Relaxed structures: BaCaC2O6

In BaCaC2O6, one C atom in 8 (site 2 of 2) was replaced by B or Si. All runs used one cell of 40 atoms, in which the atoms and the lattice relaxed.

BaCaC2O6 (P21/m), relaxed in r2SCAN+D3(BJ)-ATM (our DFT code):
{"group": "P2_1/m", "cell": {"a": 6.524, "b": 5.242, "c": 8.048, "beta": 106.39}, "sites": [["Ba", "2e", 0.2092, 0.25, 0.3508], ["C", "2e", 0.2466, 0.75, 0.1143], ["C", "2e", 0.2525, 0.75, 0.6001], ["Ca", "2e", 0.3044, 0.25, 0.8766], ["O", "2e", 0.0614, 0.75, 0.1348], ["O", "2e", 0.3601, 0.75, 0.49], ["O", "4f", 0.1925, 0.5381, 0.6533], ["O", "4f", 0.3477, 0.5392, 0.1066]]}

B substituting for C (site 2 of 2) in BaCaC2O6 (P21/m), 1 in 8, spin-polarized, relaxed in HSE06 (our DFT code):
40
Lattice="6.5956 5.2764 0.0488 6.5956 -5.2764 0.0488 -4.3985 0 -7.8573" pbc="T T T"
O 4.293 -2.872 -6.959
O -2.341 0.201 -7.013
O 4.293 0.234 -6.959
O 4.255 2.437 -6.964
C 3.602 -3.964 -6.894
Ca -0.037 1.311 -6.898
C 3.602 1.326 -6.894
Ca 6.559 1.327 -6.849
O 2.356 -3.941 -6.715
O 2.356 1.303 -6.715
O 0.183 -2.425 -5.159
O 0.183 -0.213 -5.159
O 6.783 -2.426 -5.086
Ba 2.821 -1.319 -5.055
O 6.783 -0.212 -5.086
Ba 2.809 3.957 -5.038
C -0.333 -1.319 -4.765
C 6.276 -1.319 -4.679
O 3.442 -4.002 -3.895
O 3.442 1.364 -3.895
O 5.295 3.957 -3.887
O 5.325 -1.319 -3.832
C 2.479 1.33 -3.065
C 9.075 1.308 -3.016
Ba 5.917 -3.998 -2.797
Ba 5.917 1.36 -2.797
O 1.968 0.208 -2.71
O 8.564 2.43 -2.662
O 8.556 0.216 -2.578
O 1.961 2.423 -2.627
Ca 2.268 -1.319 -0.971
O 6.494 3.957 -1.041
O 4.54 -2.516 -0.85
Ca 8.959 -1.319 -0.871
O 4.54 -0.122 -0.85
C 5.251 3.957 -0.873
B 5.145 -1.319 -0.807
O 11.17 -0.22 -0.762
O 4.574 2.858 -0.81
O 6.527 -1.319 -0.709

B substituting for C (site 2 of 2) in BaCaC2O6 (P21/m), 1 in 8, spin-polarized, relaxed in PBEsol (our DFT code):
40
Lattice="6.5259 5.2284 0.0056 6.5259 -5.2284 0.0056 -4.3017 0 -7.7372" pbc="T T T"
O 4.276 -2.826 -6.887
O -2.277 0.184 -6.905
O 4.276 0.212 -6.887
O 4.249 2.43 -6.899
C 3.587 -3.927 -6.817
Ca -0.026 1.288 -6.797
C 3.587 1.313 -6.817
Ca 6.5 1.326 -6.791
O 2.333 -3.915 -6.619
O 2.333 1.301 -6.619
O 6.747 -2.421 -5.041
Ba 2.783 -1.307 -5.05
O 0.19 -0.193 -5.043
O 6.747 -0.193 -5.041
O 6.716 2.807 -5.037
Ba 2.806 3.921 -5.01
C 6.216 -1.307 -4.655
C -0.328 -1.307 -4.64
O 3.488 -3.914 -3.927
O 3.488 1.3 -3.927
O 5.224 -1.307 -3.843
O 5.229 3.921 -3.793
C 2.522 1.298 -3.087
C 9.048 1.317 -3.081
Ba 5.912 -3.901 -2.72
O 1.986 0.187 -2.705
O 8.548 0.2 -2.664
Ba 5.912 1.287 -2.72
O 2.022 2.414 -2.67
O 8.512 2.427 -2.7
O 6.519 -1.307 -1.06
O 6.452 3.921 -1.065
Ca 2.291 -1.307 -0.964
B 5.17 -1.307 -0.896
Ca 8.797 -1.307 -0.934
C 5.196 3.921 -0.888
O 4.468 -2.487 -0.84
O 11.044 -0.2 -0.813
O 4.468 -0.127 -0.84
O 4.518 2.814 -0.819

B substituting for C (site 2 of 2) in BaCaC2O6 (P21/m), 1 in 8, spin-polarized, relaxed in r2SCAN (our DFT code):
40
Lattice="6.5654 5.2736 0.0084 6.5654 -5.2736 0.0084 -4.331 0 -7.7539" pbc="T T T"
C 3.614 -3.965 -6.853
O 4.3 -2.864 -6.913
O -2.284 0.197 -6.934
O 4.3 0.227 -6.913
C 3.614 1.328 -6.853
O 4.281 2.439 -6.925
Ca -0.022 1.314 -6.81
Ca 6.543 1.323 -6.802
O 2.361 -3.958 -6.678
O 2.361 1.321 -6.678
O 0.196 -2.43 -5.083
O 6.767 -2.43 -5.059
O 0.196 -0.207 -5.083
O 6.767 -0.206 -5.059
Ba 2.822 -1.318 -5.049
Ba 2.816 3.955 -5.027
C -0.318 -1.318 -4.679
C 6.255 -1.318 -4.647
O 3.473 -3.973 -3.927
O 3.473 1.336 -3.927
O 5.302 -1.318 -3.796
O 5.285 3.955 -3.827
C 2.519 1.319 -3.079
C 9.084 1.317 -3.071
Ba 5.937 -3.979 -2.756
Ba 5.937 1.342 -2.756
O 2.001 0.202 -2.698
O 8.566 2.435 -2.69
O 8.577 0.211 -2.638
O 2.012 2.426 -2.646
Ca 2.27 -1.318 -0.971
O 6.478 3.955 -1.049
B 5.168 -1.318 -0.85
O 6.533 -1.318 -0.882
Ca 8.895 -1.318 -0.926
C 5.225 3.955 -0.882
O 4.515 -2.505 -0.847
O 11.113 -0.214 -0.81
O 4.515 -0.132 -0.847
O 4.548 2.851 -0.819

B substituting for C (site 2 of 2) in BaCaC2O6 (P21/m), 1 in 8, spin-polarized, relaxed in r2SCAN+D3(BJ)-ATM (our DFT code):
40
Lattice="6.5484 5.2699 0.0012 6.5484 -5.2699 0.0012 -4.3115 0 -7.6917" pbc="T T T"
O 4.3 -2.864 -6.865
O -2.267 0.196 -6.877
O 4.3 0.229 -6.865
O 4.281 2.439 -6.876
C 3.613 -3.965 -6.809
Ca -0.018 1.312 -6.761
C 3.613 1.33 -6.809
Ca 6.53 1.323 -6.76
O 2.359 -3.957 -6.647
O 2.359 1.322 -6.647
O 0.202 -2.428 -5.046
O 6.752 -2.429 -5.028
Ba 2.818 -1.317 -5.027
O 0.202 -0.207 -5.046
O 6.752 -0.206 -5.028
Ba 2.81 3.952 -5.002
C -0.313 -1.317 -4.642
C 6.244 -1.317 -4.614
O 3.471 -3.973 -3.912
O 3.471 1.338 -3.912
O 5.296 -1.317 -3.756
O 5.273 3.952 -3.799
C 2.516 1.319 -3.065
C 9.065 1.316 -3.064
Ba 5.927 -3.977 -2.735
O 1.999 0.201 -2.686
Ba 5.927 1.342 -2.735
O 8.547 2.434 -2.685
O 8.556 0.21 -2.629
O 2.007 2.425 -2.63
Ca 2.271 -1.317 -0.97
O 6.467 3.952 -1.036
O 4.5 -2.504 -0.857
Ca 8.877 -1.317 -0.928
O 4.5 -0.131 -0.857
C 5.214 3.952 -0.879
B 5.151 -1.317 -0.842
O 6.516 -1.317 -0.824
O 11.084 -0.214 -0.819
O 4.535 2.849 -0.821

Si substituting for C (site 2 of 2) in BaCaC2O6 (P21/m), 1 in 8, relaxed in PBEsol (Quantum ESPRESSO) (doubtful: the cells may differ in a second way, such as a distortion that only some of them made, so their differences needn't come from the stated change):
40
Lattice="6.5996 5.3652 0.0553 6.5996 -5.3652 0.0553 -4.4122 0 -7.5015" pbc="T T T"
O -2.412 0.166 -6.696
C 3.544 -4.067 -6.564
O 4.265 -2.983 -6.63
O 4.265 0.3 -6.63
Ca -0.159 1.301 -6.603
C 3.544 1.385 -6.564
O 4.188 2.516 -6.641
Ca 6.441 1.382 -6.547
O 2.281 -4.032 -6.387
O 2.281 1.35 -6.387
Ba 2.682 -1.341 -5.072
O 0.112 -2.454 -4.953
O 0.112 -0.229 -4.953
Ba 2.766 4.024 -4.821
O 6.581 -2.46 -4.621
C -0.415 -1.341 -4.557
O 6.581 -0.223 -4.621
C 6.236 -1.341 -4.123
O 3.62 -3.988 -3.787
O 3.62 1.305 -3.787
O 5.215 4.024 -3.66
O 5.46 -1.341 -3.025
C 2.601 1.294 -3.017
C 9.201 1.389 -2.961
O 2.009 -2.856 -2.718
O 2.009 0.174 -2.718
O 2.083 2.408 -2.582
Ba 6.037 -4.244 -2.532
O 8.683 0.275 -2.526
Ba 6.037 1.561 -2.532
Si 5.293 -1.341 -1.228
Ca 2.332 -1.341 -0.979
O 6.515 4.024 -0.985
O 4.401 -2.656 -0.948
Ca 8.938 -1.341 -0.858
O 4.401 -0.027 -0.948
C 5.26 4.024 -0.757
O 6.764 -1.341 -0.653
O 4.584 2.921 -0.676
O 11.184 -0.238 -0.621

Si substituting for C (site 2 of 2) in BaCaC2O6 (P21/m), 1 in 8, relaxed in r2SCAN+D3(BJ)-ATM (our DFT code) (doubtful: the cells may differ in a second way, such as a distortion that only some of them made, so their differences needn't come from the stated change):
40
Lattice="6.6052 5.3845 0.0392 6.6052 -5.3845 0.0392 -4.3981 0 -7.4522" pbc="T T T"
O -2.403 0.179 -6.654
C 3.559 -4.079 -6.552
O 4.272 -2.998 -6.62
O 4.272 0.306 -6.62
Ca -0.149 1.305 -6.556
C 3.559 1.387 -6.552
O 4.202 2.513 -6.614
Ca 6.456 1.388 -6.517
O 2.298 -4.051 -6.389
O 2.298 1.359 -6.389
Ba 2.715 -1.346 -5.034
O 0.12 -2.453 -4.915
O 0.12 -0.239 -4.915
Ba 2.764 4.038 -4.822
O 6.576 -2.458 -4.612
O 6.576 -0.234 -4.612
C -0.405 -1.346 -4.522
C 6.219 -1.346 -4.124
O 3.639 -3.987 -3.775
O 3.639 1.295 -3.775
O 5.23 4.038 -3.651
O 5.415 -1.346 -3.052
C 2.626 1.291 -3.007
C 9.231 1.402 -2.968
O 2.032 -2.872 -2.702
O 2.032 0.18 -2.702
O 2.115 2.402 -2.577
Ba 6.066 -4.256 -2.504
O 8.72 0.29 -2.538
Ba 6.066 1.564 -2.504
Si 5.289 -1.346 -1.254
O 4.414 -2.654 -0.952
Ca 2.338 -1.346 -0.967
O 4.414 -0.038 -0.952
O 6.522 4.038 -0.954
Ca 8.958 -1.346 -0.881
O 6.771 -1.346 -0.738
O 4.597 2.94 -0.669
C 5.269 4.038 -0.743
O 11.203 -0.248 -0.63
